Crystal record: Fe5Pb (Cmmm)

Fe5Pb was built from Fe5Si (Cmmm) by replacing Si by Pb.

VASP relaxed the cell in PBEsol, with PBE PAW potentials (Fe, Pb_d), a 450 eV cutoff, Gaussian smearing of 0.1 eV. That geometry also served for r2SCAN (VASP) and MVS (VASP). A copy was also relaxed with the machine-learned potential PET-OMat-S.

Computing times, on virtual CPUs of a shared Intel Xeon server
Method | k-points | One run
PBEsol (VASP) | 13×9×13 | not given
r2SCAN (VASP) | 13×9×13 | not given
MVS (VASP) | 13×9×13 | not given
PET-OMat-S | n/a | under 1 s on 1 CPU
PBEsol+DMFT (w2dynamics) | 12×8×12 | 19 min on 8 CPUs
One run is the wall time to compute the 6-atom cell from scratch, at fixed geometry with those k-points, plus any analysis of its bands, orbitals and charges, which differs between methods. DMFT's k-points and times are for primitive cells, which can have fewer atoms, and one run covers its bands and all the iterations of its loop.

MVS is the meta-GGA “made very simple”, a forerunner of SCAN. The density of states is a broadened average over interpolated bands, and can be 20% or more from the value at the Fermi level itself. The spins were started parallel, and another order may lie lower.

The crystal is orthorhombic (Cmmm). Its primitive cell in fractional coordinates:
a, b, c = 3.158, 4.107, 6.239 Å; α, β, γ = 90°, 75.34°, 90°
Pb 0.5 0.5 0
Fe 0 0 0
Fe 0.3303 0 0.3395
Fe 0.6697 0 0.6605
Fe 0.18 0.5 0.6399
Fe 0.82 0.5 0.3601

At 0 K, PET-OMat-S finds no imaginary vibration in a supercell of 24 atoms. In PBEsol it is unstable against its elements.

Formation energy (eV/atom): PBEsol gives 0.320, PET-OMat-S gives 0.311
Spin moment per atom (μB): PBEsol gives 1.95, r2SCAN gives 2.19, MVS gives 2.25
Volume per atom (Å³): PBEsol gives 13.05, PET-OMat-S gives 13.77
Bulk modulus (GPa): PET-OMat-S gives 110
Density of states at E_F (states/eV per atom): PBEsol gives 0.79, r2SCAN gives 0.66, MVS gives 0.72

It has no band gap in PBEsol, and the states at the Fermi level are mainly Fe d. Dynamical mean-field theory (PBEsol+DMFT in w2dynamics; U = 6.6 eV and J = 0.82 eV on Fe d) describes the paramagnet at 600 K. Such results depend on U and J. The paramagnet is a bad metal, in which d electrons of Fe scatter too strongly to form quasiparticles, so it has no mass enhancement. It has unscreened d moments of up to 2.2 μB.